Relaxed structures: GaAl2BP4

Hydrostatic pressure was applied to GaAl2BP4. The atoms and the lattice relaxed at each pressure.

GaAl2BP4 (Pmm2), relaxed in PBEsol+D3(BJ) (GPAW):
{"group": "Pmm2", "cell": {"a": 3.631, "b": 7.353, "c": 5.278}, "sites": [["Al", "2h", 0.5, 0.2295, 0.502], ["B", "1a", 0, 0, 0.0074], ["Ga", "1b", 0, 0.5, 0.0009], ["P", "1c", 0.5, 0, 0.8085], ["P", "1d", 0.5, 0.5, 0.7247], ["P", "2g", 0, 0.2186, 0.2273]]}

GaAl2BP4 (Pmm2), relaxed in MS0 (VASP):
{"group": "Pmm2", "cell": {"a": 3.674, "b": 7.414, "c": 5.304}, "sites": [["Al", "2h", 0.5, 0.2316, 0.5013], ["B", "1a", 0, 0, 0.0108], ["Ga", "1b", 0, 0.5, 0.9961], ["P", "1c", 0.5, 0, 0.8048], ["P", "1d", 0.5, 0.5, 0.7281], ["P", "2g", 0, 0.2206, 0.2288]]}

GaAl2BP4 (Pmm2), relaxed in HSE06 (VASP):
{"group": "Pmm2", "cell": {"a": 3.664, "b": 7.393, "c": 5.304}, "sites": [["Al", "2h", 0.5, 0.231, 0.5014], ["B", "1a", 0, 0, 0.009], ["Ga", "1b", 0, 0.5, 0.9985], ["P", "1c", 0.5, 0, 0.8058], ["P", "1d", 0.5, 0.5, 0.7279], ["P", "2g", 0, 0.2201, 0.228]]}

GaAl2BP4 (Pmm2), at 1.5 GPa, relaxed in r2SCAN (VASP):
{"group": "Pmm2", "cell": {"a": 3.652, "b": 7.37, "c": 5.28}, "sites": [["Al", "2h", 0.5, 0.2317, 0.5014], ["B", "1a", 0, 0, 0.0088], ["Ga", "1b", 0, 0.5, 0.9991], ["P", "1c", 0.5, 0, 0.8042], ["P", "1d", 0.5, 0.5, 0.7289], ["P", "2g", 0, 0.221, 0.2282]]}

GaAl2BP4 (Pmm2), at 1.5 GPa, relaxed in PBEsol (Quantum ESPRESSO):
{"group": "Pmm2", "cell": {"a": 3.633, "b": 7.345, "c": 5.278}, "sites": [["Al", "2h", 0.5, 0.2303, 0.5017], ["B", "1a", 0, 0, 0.0077], ["Ga", "1b", 0, 0.5, 0.9997], ["P", "1c", 0.5, 0, 0.8077], ["P", "1d", 0.5, 0.5, 0.728], ["P", "2g", 0, 0.2201, 0.2267]]}

GaAl2BP4 (Pmm2), at 1.5 GPa, relaxed in PBEsol+D3(BJ) (GPAW):
{"group": "Pmm2", "cell": {"a": 3.61, "b": 7.319, "c": 5.258}, "sites": [["Al", "2h", 0.5, 0.2293, 0.5021], ["B", "1a", 0, 0, 0.0067], ["Ga", "1b", 0, 0.5, 0.0016], ["P", "1c", 0.5, 0, 0.8088], ["P", "1d", 0.5, 0.5, 0.7244], ["P", "2g", 0, 0.2185, 0.2271]]}

GaAl2BP4 (Pmm2), at 1.5 GPa, relaxed in MS0 (VASP):
{"group": "Pmm2", "cell": {"a": 3.653, "b": 7.377, "c": 5.285}, "sites": [["Al", "2h", 0.5, 0.2315, 0.5015], ["B", "1a", 0, 0, 0.0102], ["Ga", "1b", 0, 0.5, 0.9965], ["P", "1c", 0.5, 0, 0.8051], ["P", "1d", 0.5, 0.5, 0.7282], ["P", "2g", 0, 0.2207, 0.2285]]}

GaAl2BP4 (Pmm2), at 1.5 GPa, relaxed in HSE06 (VASP):
{"group": "Pmm2", "cell": {"a": 3.643, "b": 7.358, "c": 5.283}, "sites": [["Al", "2h", 0.5, 0.2309, 0.5015], ["B", "1a", 0, 0, 0.0083], ["Ga", "1b", 0, 0.5, 0.9992], ["P", "1c", 0.5, 0, 0.8061], ["P", "1d", 0.5, 0.5, 0.7279], ["P", "2g", 0, 0.2201, 0.2277]]}

GaAl2BP4 (Pmm2), at 3 GPa, relaxed in r2SCAN (VASP):
{"group": "Pmm2", "cell": {"a": 3.633, "b": 7.336, "c": 5.26}, "sites": [["Al", "2h", 0.5, 0.2316, 0.5015], ["B", "1a", 0, 0, 0.0081], ["Ga", "1b", 0, 0.5, 0.9998], ["P", "1c", 0.5, 0, 0.8044], ["P", "1d", 0.5, 0.5, 0.7288], ["P", "2g", 0, 0.221, 0.2279]]}

GaAl2BP4 (Pmm2), at 3 GPa, relaxed in PBEsol (Quantum ESPRESSO):
{"group": "Pmm2", "cell": {"a": 3.613, "b": 7.31, "c": 5.258}, "sites": [["Al", "2h", 0.5, 0.2302, 0.5019], ["B", "1a", 0, 0, 0.007], ["Ga", "1b", 0, 0.5, 0.0004], ["P", "1c", 0.5, 0, 0.808], ["P", "1d", 0.5, 0.5, 0.7279], ["P", "2g", 0, 0.2201, 0.2264]]}

GaAl2BP4 (Pmm2), at 3 GPa, relaxed in PBEsol+D3(BJ) (GPAW):
{"group": "Pmm2", "cell": {"a": 3.59, "b": 7.287, "c": 5.239}, "sites": [["Al", "2h", 0.5, 0.2291, 0.5023], ["B", "1a", 0, 0, 0.006], ["Ga", "1b", 0, 0.5, 0.0024], ["P", "1c", 0.5, 0, 0.8091], ["P", "1d", 0.5, 0.5, 0.7242], ["P", "2g", 0, 0.2184, 0.2269]]}

GaAl2BP4 (Pmm2), at 3 GPa, relaxed in MS0 (VASP):
{"group": "Pmm2", "cell": {"a": 3.633, "b": 7.343, "c": 5.265}, "sites": [["Al", "2h", 0.5, 0.2315, 0.5015], ["B", "1a", 0, 0, 0.0093], ["Ga", "1b", 0, 0.5, 0.9977], ["P", "1c", 0.5, 0, 0.8052], ["P", "1d", 0.5, 0.5, 0.7285], ["P", "2g", 0, 0.2207, 0.2281]]}

GaAl2BP4 (Pmm2), at 3 GPa, relaxed in HSE06 (VASP):
{"group": "Pmm2", "cell": {"a": 3.624, "b": 7.325, "c": 5.263}, "sites": [["Al", "2h", 0.5, 0.2308, 0.5016], ["B", "1a", 0, 0, 0.0076], ["Ga", "1b", 0, 0.5, 0], ["P", "1c", 0.5, 0, 0.8063], ["P", "1d", 0.5, 0.5, 0.7278], ["P", "2g", 0, 0.2201, 0.2275]]}

GaAl2BP4 (Pmm2), at 4.5 GPa, relaxed in r2SCAN (VASP):
{"group": "Pmm2", "cell": {"a": 3.614, "b": 7.305, "c": 5.241}, "sites": [["Al", "2h", 0.5, 0.2315, 0.5016], ["B", "1a", 0, 0, 0.0075], ["Ga", "1b", 0, 0.5, 0.0004], ["P", "1c", 0.5, 0, 0.8047], ["P", "1d", 0.5, 0.5, 0.7288], ["P", "2g", 0, 0.221, 0.2277]]}

GaAl2BP4 (Pmm2), at 4.5 GPa, relaxed in PBEsol (Quantum ESPRESSO):
{"group": "Pmm2", "cell": {"a": 3.594, "b": 7.278, "c": 5.239}, "sites": [["Al", "2h", 0.5, 0.2301, 0.502], ["B", "1a", 0, 0, 0.0064], ["Ga", "1b", 0, 0.5, 0.0011], ["P", "1c", 0.5, 0, 0.8083], ["P", "1d", 0.5, 0.5, 0.7278], ["P", "2g", 0, 0.2201, 0.2262]]}

GaAl2BP4 (Pmm2), at 4.5 GPa, relaxed in PBEsol+D3(BJ) (GPAW):
{"group": "Pmm2", "cell": {"a": 3.572, "b": 7.256, "c": 5.221}, "sites": [["Al", "2h", 0.5, 0.2289, 0.5025], ["B", "1a", 0, 0, 0.0054], ["Ga", "1b", 0, 0.5, 0.003], ["P", "1c", 0.5, 0, 0.8094], ["P", "1d", 0.5, 0.5, 0.7239], ["P", "2g", 0, 0.2183, 0.2266]]}

GaAl2BP4 (Pmm2), at 4.5 GPa, relaxed in MS0 (VASP):
{"group": "Pmm2", "cell": {"a": 3.614, "b": 7.312, "c": 5.243}, "sites": [["Al", "2h", 0.5, 0.2317, 0.5015], ["B", "1a", 0, 0, 0.0081], ["Ga", "1b", 0, 0.5, 0.9995], ["P", "1c", 0.5, 0, 0.8048], ["P", "1d", 0.5, 0.5, 0.7292], ["P", "2g", 0, 0.2205, 0.2277]]}

GaAl2BP4 (Pmm2), at 4.5 GPa, relaxed in HSE06 (VASP):
{"group": "Pmm2", "cell": {"a": 3.605, "b": 7.294, "c": 5.244}, "sites": [["Al", "2h", 0.5, 0.2307, 0.5018], ["B", "1a", 0, 0, 0.007], ["Ga", "1b", 0, 0.5, 0.0006], ["P", "1c", 0.5, 0, 0.8066], ["P", "1d", 0.5, 0.5, 0.7278], ["P", "2g", 0, 0.22, 0.2272]]}
